Relaxed structures: Na5Co2S4Br

In Na5Co2S4Br, every Na atom was replaced by Li, K or Ag. Each began in the structure of Na5Co2S4Br, and the atoms and the lattice relaxed within its symmetry.

Ag5Co2S4Br (I4mm), held on the lattice of Na5Co2S4Br, spin-polarized, relaxed in PBEsol (VASP):
{"group": "I4mm", "cell": {"a": 8.976, "c": 6.087}, "sites": [["Ag", "2a", 0, 0, 0.9746], ["Ag", "8c", 0.2327, 0.2327, 0.3783], ["Br", "2a", 0, 0, 0.5105], ["Co", "4b", 0, 0.5, 0.3039], ["S", "8d", 0, 0.3114, 0.052]]}
